Computed properties of Cu2CoSiTe4 (I-42m)

Cu2CoSiTe4 was derived from Cu2CoSiS4 (I-42m) by replacing S by Te.

How was it computed?
We optimised the atoms and lattice with plane-wave PBE in VASP, keeping the symmetry. We then ran r2SCAN (VASP) and PBEsol (Quantum ESPRESSO) on the result. For comparison we relaxed it with the machine-learned potential PET-OMat-S.

Computing times, on virtual CPUs of a shared server
Method | k-points | One run
PBE (VASP) | 9×9×9 | not given
PBEsol (Quantum ESPRESSO) | 9×9×9 | 4.8 min on 12 CPUs
r2SCAN (VASP) | 9×9×9 | not given
PET-OMat-S | n/a | under 1 s on 1 CPU
One run is the wall time to compute the 8-atom cell from scratch, at fixed geometry with those k-points, plus any analysis of its bands, orbitals and charges, which differs between methods.

The density of states is a broadened average over interpolated bands, and can be 20% or more from the value at the Fermi level itself. Bulk Cu2CoSiTe4 was computed with parallel spins. At its relaxed geometry under PBE, one antiparallel start ends about 25 meV per magnetic atom lower, so the moment, gap and stability given are not the ground state's.

Where are the atoms?
{"space_group": "I-42m (No. 121)", "abc_angstrom": [5.948, 5.948, 11.881], "angles": [90, 90, 90], "sites": [["Si", "2b", 0, 0, 0.5], ["Te", "8i", 0.254, 0.254, 0.3744], ["Co", "2a", 0, 0, 0], ["Cu", "4d", 0, 0.5, 0.25]]}

What is known of its stability?
At 0 K, PET-OMat-S finds no imaginary vibration in a supercell of 64 atoms.

What does the calculation predict?
Property | Method and value
Formation energy (eV/atom) | PBE gives −0.018, PET-OMat-S gives −0.025
Spin moment per atom (μB) | PBE gives 0.32, r2SCAN gives 0.36, PBEsol gives 0.31
Volume per atom (Å³) | PBE gives 26.27, PET-OMat-S gives 26.31
Bulk modulus (GPa) | PET-OMat-S gives 49
Density of states at E_F (states/eV per atom) | PBE gives 0.55, r2SCAN gives 0.21, PBEsol gives 0.62

It has no band gap in PBE.